Rb2MnOF4 (Cmcm)

The starting structure is that of K2TeOF4 (Cmcm), with Te replaced by Mn, and K replaced by Rb.

VASP relaxed the atoms and the lattice in PBE+U, with PBE PAW potentials (O, F, Mn_pv, Rb_sv), a 520 eV cutoff, Gaussian smearing of 0.05 eV, U = 3.9 eV on Mn d and 4×4×4 k-points along the computed cell's own vectors. r2SCAN was run once at that geometry, with no U, from the same starting spins. The spins are collinear and spin–orbit coupling is left out, so no moment has an orbital part. An atom's moment is the part within a sphere round it, so the atoms' moments needn't add up to the cell's. In a test, such moments on V to Ni lay typically 0.2 to 0.4 μB from measured ordered moments. In a test, a search of spin orders like the one below ended with antiparallel spins for three in four known antiferromagnets, and with parallel ones for seven in eight ferromagnets.

Computing times, on virtual CPUs of a shared server
Method | k-points | Work | Runs | Total CPU time
PBE+U (VASP) | 4×4×4 | 1 cell of 16 atoms, relaxed | 4 | 2.8 h
r2SCAN (VASP) | 4×4×4 | 1 cell of 16 atoms, fixed geometry | 1 | 1.8 h
A total includes any relaxation, mostly from another method's geometry, and further runs for band edges, spin states, other properties or references, whose cells and meshes can differ.

The PBE+U formation energy is against the pure elements, each relaxed by the same method but with no U on Mn. It includes the fitted corrections of Wang et al. (2021) that the Materials Project uses: −0.687 eV for each O, −0.462 eV for each F and −1.668 eV for each Mn. In a test on known compounds, such values lay typically 0.05 eV per atom from measured enthalpies, and over 0.18 in one case of ten. It doesn't show whether the crystal is stable against other compounds.

Net spin moment of the 16-atom cell: PBE+U gives 0.00 μB, r2SCAN gives 0.00 μB
Formation energy: PBE+U gives −2.600 eV/atom
Volume: PBE+U gives 18.82 Å³ per atom

In PBE+U the state given has antiparallel spins that cancel, and a gap at the computed k-points. Its spins started with sizes of 5 μB on Mn. The crystal was first relaxed from a start with parallel spins, and one other pattern of signs was then tried at that geometry. That lay 1 meV per atom of Mn below the first state, so it was relaxed in its turn and is the one given. The first had parallel spins, with a net moment of 6.00 μB for this cell. So small a difference leaves the true order open. The relaxation kept the symmetry of the atoms and their starting spins. Any distortions of under 0.02 Å were then averaged out.

The crystal is orthorhombic (Cmcm). Its 16-atom cell in JSON:
{"lattice_angstrom": [[3.072, -7.327, 0.0], [3.072, 7.327, 0.0], [0.0, 0.0, 6.6904]], "species": ["O", "O", "F", "F", "F", "F", "F", "F", "F", "F", "Mn", "Mn", "Rb", "Rb", "Rb", "Rb"], "fractional": [[0.7571, 0.2429, 0.75], [0.2429, 0.7571, 0.25], [0.1071, 0.3199, 0.5571], [0.3199, 0.1071, 0.4429], [0.1071, 0.3199, 0.9429], [0.3199, 0.1071, 0.0571], [0.8929, 0.6801, 0.0571], [0.6801, 0.8929, 0.9429], [0.6801, 0.8929, 0.5571], [0.8929, 0.6801, 0.4429], [0.1271, 0.8729, 0.25], [0.8729, 0.1271, 0.75], [0.4432, 0.5568, 0.25], [0.5568, 0.4432, 0.75], [0.7561, 0.2439, 0.25], [0.2439, 0.7561, 0.75]]}

Spin moments in μB, in the same order of atoms:
PBE+U: −0.07 0.07 0.00 0.00 0.00 0.00 0.00 0.00 0.00 0.00 2.82 −2.82 0.00 0.00 0.00 0.00
r2SCAN: −0.19 0.19 −0.02 0.02 −0.02 0.02 0.02 −0.02 −0.02 0.02 2.61 −2.61 0.00 0.00 0.00 0.00